Magnetic moments of W3Fe2C (P4132)

The starting structure is that of Mo3Al2C (P4132), with Al replaced by Fe, and Mo replaced by W.

VASP relaxed the atoms and the lattice in PBE, with PBE PAW potentials (C, Fe_pv, W_sv), a 520 eV cutoff, Gaussian smearing of 0.1 eV and 4×4×4 k-points along the computed cell's own vectors. The spins are collinear and spin–orbit coupling is left out, so no moment has an orbital part. An atom's moment is the part within a sphere round it, so the atoms' moments needn't add up to the cell's. In a test, such moments on V to Ni lay typically 0.2 to 0.4 μB from measured ordered moments. In a test, a search of spin orders like the one below ended with antiparallel spins for three in four known antiferromagnets, and with parallel ones for seven in eight ferromagnets.

Computing times, on virtual CPUs of a shared Intel Xeon server
Method | k-points | Work | Runs | Total CPU time
PBE (VASP) | 4×4×4 | 1 cell of 24 atoms, relaxed | 5 | 11 h
A total includes any relaxation, mostly from another method's geometry, and further runs for band edges, spin states, other properties or references, whose cells and meshes can differ.

The PBE formation energy is against the pure elements, each relaxed by the same method, and has no fitted corrections. In a test on known compounds, such values lay typically 0.05 eV per atom from measured enthalpies, and over 0.18 in one case of ten.

Property | Method and value
Net spin moment of the 24-atom cell | PBE gives 15.83 μB
Formation energy | PBE gives 0.036 eV/atom
Volume | PBE gives 12.81 Å³ per atom

In PBE the state given has parallel spins, and no gap or one of under 0.1 eV. Its spins started with sizes of 3 μB on Fe. The crystal was first relaxed from a start with parallel spins, and two other patterns of signs were then tried at that geometry. The first state is the one given. The nearest other had antiparallel spins that cancel, and lay 102 meV per atom of Fe above it. An order that wasn't tried may lie lower. The relaxation kept the symmetry of the atoms and their starting spins. Any distortions of under 0.02 Å were then averaged out.

As the formation energy is positive, the crystal is unstable against its elements in this method.

The crystal is cubic (P4132). Its 24-atom cell in POSCAR format:
W3Fe2C
1.0
6.749 0 0
0 6.749 0
0 0 6.749
C Fe W
4 8 12
Direct
0.875 0.125 0.625
0.125 0.625 0.875
0.625 0.875 0.125
0.375 0.375 0.375
0.5703 0.4297 0.9297
0.6797 0.6797 0.6797
0.9297 0.5703 0.4297
0.4297 0.9297 0.5703
0.1797 0.8203 0.3203
0.8203 0.3203 0.1797
0.3203 0.1797 0.8203
0.0703 0.0703 0.0703
0.625 0.2975 0.5475
0.7025 0.0475 0.875
0.5475 0.625 0.2975
0.9525 0.375 0.7975
0.2975 0.5475 0.625
0.4525 0.125 0.2025
0.0475 0.875 0.7025
0.7975 0.9525 0.375
0.2025 0.4525 0.125
0.875 0.7025 0.0475
0.375 0.7975 0.9525
0.125 0.2025 0.4525

Spin moments in μB, in the same order of atoms:
PBE: 0.01 0.01 0.01 0.01 2.05 2.05 2.05 2.05 2.05 2.05 2.05 2.05 −0.04 −0.04 −0.04 −0.04 −0.04 −0.04 −0.04 −0.04 −0.04 −0.04 −0.04 −0.04